Relaxed structures: CsF

In CsF, a fraction x of the Cs atoms was replaced by Rb. Every composition used one cell of 8 atoms with 4 of these sites, and the atoms and the lattice relaxed.

CsF (Fm-3m), relaxed in PBE (CP2K):
{"group": "Fm-3m", "cell": {"a": 6.165}, "sites": [["Cs", "4a", 0, 0, 0], ["F", "4b", 0, 0, 0.5]]}

Cs3RbF4 (Pm-3m), relaxed in LDA (ABINIT):
{"group": "Pm-3m", "cell": {"a": 5.736}, "sites": [["Cs", "3c", 0, 0.5, 0.5], ["F", "1b", 0.5, 0.5, 0.5], ["F", "3d", 0, 0, 0.5], ["Rb", "1a", 0, 0, 0]]}

Cs3RbF4 (Pm-3m), relaxed in PBE (CP2K):
{"group": "Pm-3m", "cell": {"a": 6.082}, "sites": [["Cs", "3c", 0, 0.5, 0.5], ["F", "1b", 0.5, 0.5, 0.5], ["F", "3d", 0, 0, 0.5], ["Rb", "1a", 0, 0, 0]]}

CsRbF2 (P4/mmm), relaxed in PBEsol (VASP):
{"group": "P4/mmm", "cell": {"a": 4.107, "c": 5.8}, "sites": [["Cs", "1d", 0.5, 0.5, 0.5], ["F", "1b", 0, 0, 0.5], ["F", "1c", 0.5, 0.5, 0], ["Rb", "1a", 0, 0, 0]]}

CsRbF2 (P4/mmm), relaxed in LDA (ABINIT):
{"group": "P4/mmm", "cell": {"a": 4.001, "c": 5.649}, "sites": [["Cs", "1d", 0.5, 0.5, 0.5], ["F", "1b", 0, 0, 0.5], ["F", "1c", 0.5, 0.5, 0], ["Rb", "1a", 0, 0, 0]]}

CsRbF2 (P4/mmm), relaxed in PBE (CP2K):
{"group": "P4/mmm", "cell": {"a": 4.239, "c": 5.985}, "sites": [["Cs", "1d", 0.5, 0.5, 0.5], ["F", "1b", 0, 0, 0.5], ["F", "1c", 0.5, 0.5, 0], ["Rb", "1a", 0, 0, 0]]}

CsRb3F4 (Pm-3m), relaxed in PBEsol (VASP):
{"group": "Pm-3m", "cell": {"a": 5.714}, "sites": [["Cs", "1b", 0.5, 0.5, 0.5], ["F", "1a", 0, 0, 0], ["F", "3c", 0, 0.5, 0.5], ["Rb", "3d", 0, 0, 0.5]]}

CsRb3F4 (Pm-3m), relaxed in LDA (ABINIT):
{"group": "Pm-3m", "cell": {"a": 5.565}, "sites": [["Cs", "1b", 0.5, 0.5, 0.5], ["F", "1a", 0, 0, 0], ["F", "3c", 0, 0.5, 0.5], ["Rb", "3d", 0, 0, 0.5]]}

CsRb3F4 (Pm-3m), relaxed in PBE (CP2K):
{"group": "Pm-3m", "cell": {"a": 5.89}, "sites": [["Cs", "1b", 0.5, 0.5, 0.5], ["F", "1a", 0, 0, 0], ["F", "3c", 0, 0.5, 0.5], ["Rb", "3d", 0, 0, 0.5]]}

RbF (Fm-3m), relaxed in PBE (CP2K):
{"group": "Fm-3m", "cell": {"a": 5.776}, "sites": [["F", "4b", 0, 0, 0.5], ["Rb", "4a", 0, 0, 0]]}
